Relaxed structures: SrAl2Te4

The outermost plane of Te on both faces of a (100) film of SrAl2Te4 was replaced by S or Se. The film has 21 atoms in its cell. They relaxed, at the in-plane lattice that an earlier step gave it.

A (100) film of SrAl2Te4, about 12 Å thick (on the ordered crystal's own axes), relaxed in PBEsol (GPAW):
21
Lattice="6.6371 0 0 0 8.2001 0 0 0 24.11" pbc="T T F"
Te 4.913 1.505 6.435
Te 1.724 6.696 6.435
Al 0 0 7.751
Al 3.319 0 7.872
Sr 3.319 4.1 8.111
Te 1.613 1.438 9.297
Te 5.024 6.762 9.297
Te 4.978 2.628 10.631
Te 1.659 5.572 10.631
Sr 0 0 12.055
Al 0 4.1 12.055
Al 3.319 4.1 12.055
Te 1.659 2.628 13.479
Te 4.978 5.572 13.479
Te 5.024 1.438 14.813
Te 1.613 6.762 14.813
Sr 3.319 4.1 15.999
Al 3.319 0 16.238
Al 0 0 16.359
Te 1.724 1.505 17.675
Te 4.913 6.696 17.675

A (100) film of SrAl2Te4, about 12 Å thick (on the ordered crystal's own axes), relaxed in r2SCAN (VASP):
21
Lattice="6.6371 0 0 0 8.2001 0 0 0 24.11" pbc="T T F"
Te 4.919 1.517 6.235
Te 1.718 6.683 6.235
Al 0 0 7.543
Al 3.319 0 7.655
Sr 3.319 4.1 7.988
Te 1.611 1.405 9.103
Te 5.026 6.795 9.103
Te 4.973 2.645 10.632
Te 1.664 5.556 10.632
Sr 0 0 12.055
Al 0 4.1 12.055
Al 3.319 4.1 12.055
Te 1.664 2.645 13.478
Te 4.973 5.556 13.478
Te 5.026 1.405 15.007
Te 1.611 6.795 15.007
Sr 3.319 4.1 16.122
Al 3.319 0 16.455
Al 0 0 16.567
Te 1.718 1.517 17.875
Te 4.919 6.683 17.875

A (100) film of SrAl2Te4, about 12 Å thick (on the ordered crystal's own axes), with S for the outermost Te, relaxed in PBEsol (GPAW):
21
Lattice="6.6371 0 0 0 8.2001 0 0 0 24.2396" pbc="T T F"
S 4.911 1.223 6.922
S 1.726 6.977 6.922
Al 0 0 7.852
Al 3.319 0 7.996
Sr 3.319 4.1 8.197
Te 1.605 1.516 9.36
Te 5.032 6.684 9.36
Te 4.975 2.629 10.694
Te 1.662 5.571 10.694
Sr 0 0 12.12
Al 0 4.1 12.12
Al 3.319 4.1 12.12
Te 1.662 2.629 13.545
Te 4.975 5.571 13.545
Te 5.032 1.516 14.88
Te 1.605 6.684 14.88
Sr 3.319 4.1 16.042
Al 3.319 0 16.244
Al 0 0 16.387
S 1.726 1.223 17.317
S 4.911 6.977 17.317

A (100) film of SrAl2Te4, about 12 Å thick (on the ordered crystal's own axes), with S for the outermost Te, relaxed in r2SCAN (VASP):
21
Lattice="6.6371 0 0 0 8.2001 0 0 0 24.2396" pbc="T T F"
S 4.915 1.214 6.732
S 1.722 6.986 6.732
Al 0 0 7.658
Al 3.319 0 7.792
Sr 3.319 4.1 8.069
Te 1.602 1.491 9.175
Te 5.035 6.709 9.175
Te 4.97 2.644 10.695
Te 1.667 5.556 10.695
Sr 0 0 12.12
Al 0 4.1 12.12
Al 3.319 4.1 12.12
Te 1.667 2.644 13.544
Te 4.97 5.556 13.544
Te 5.035 1.491 15.064
Te 1.602 6.709 15.064
Sr 3.319 4.1 16.171
Al 3.319 0 16.447
Al 0 0 16.581
S 1.722 1.214 17.508
S 4.915 6.986 17.508

A (100) film of SrAl2Te4, about 12 Å thick (on the ordered crystal's own axes), with Se for the outermost Te, relaxed in PBEsol (GPAW):
21
Lattice="6.6371 0 0 0 8.2001 0 0 0 24.2396" pbc="T T F"
Se 4.904 1.345 6.772
Se 1.733 6.855 6.772
Al 0 0 7.842
Al 3.319 0 7.982
Sr 3.319 4.1 8.172
Te 1.606 1.487 9.36
Te 5.031 6.713 9.36
Te 4.975 2.631 10.693
Te 1.662 5.569 10.693
Sr 0 0 12.12
Al 0 4.1 12.12
Al 3.319 4.1 12.12
Te 1.662 2.631 13.547
Te 4.975 5.569 13.547
Te 5.031 1.487 14.88
Te 1.606 6.713 14.88
Sr 3.319 4.1 16.067
Al 3.319 0 16.257
Al 0 0 16.398
Se 1.733 1.345 17.467
Se 4.904 6.855 17.467

A (100) film of SrAl2Te4, about 12 Å thick (on the ordered crystal's own axes), with Se for the outermost Te, relaxed in r2SCAN (VASP):
21
Lattice="6.6371 0 0 0 8.2001 0 0 0 24.2396" pbc="T T F"
Se 4.909 1.343 6.582
Se 1.728 6.857 6.582
Al 0 0 7.642
Al 3.319 0 7.774
Sr 3.319 4.1 8.036
Te 1.603 1.461 9.169
Te 5.034 6.739 9.169
Te 4.97 2.647 10.693
Te 1.667 5.553 10.693
Sr 0 0 12.12
Al 0 4.1 12.12
Al 3.319 4.1 12.12
Te 1.667 2.647 13.547
Te 4.97 5.553 13.547
Te 5.034 1.461 15.071
Te 1.603 6.739 15.071
Sr 3.319 4.1 16.204
Al 3.319 0 16.466
Al 0 0 16.598
Se 1.728 1.343 17.658
Se 4.909 6.857 17.658
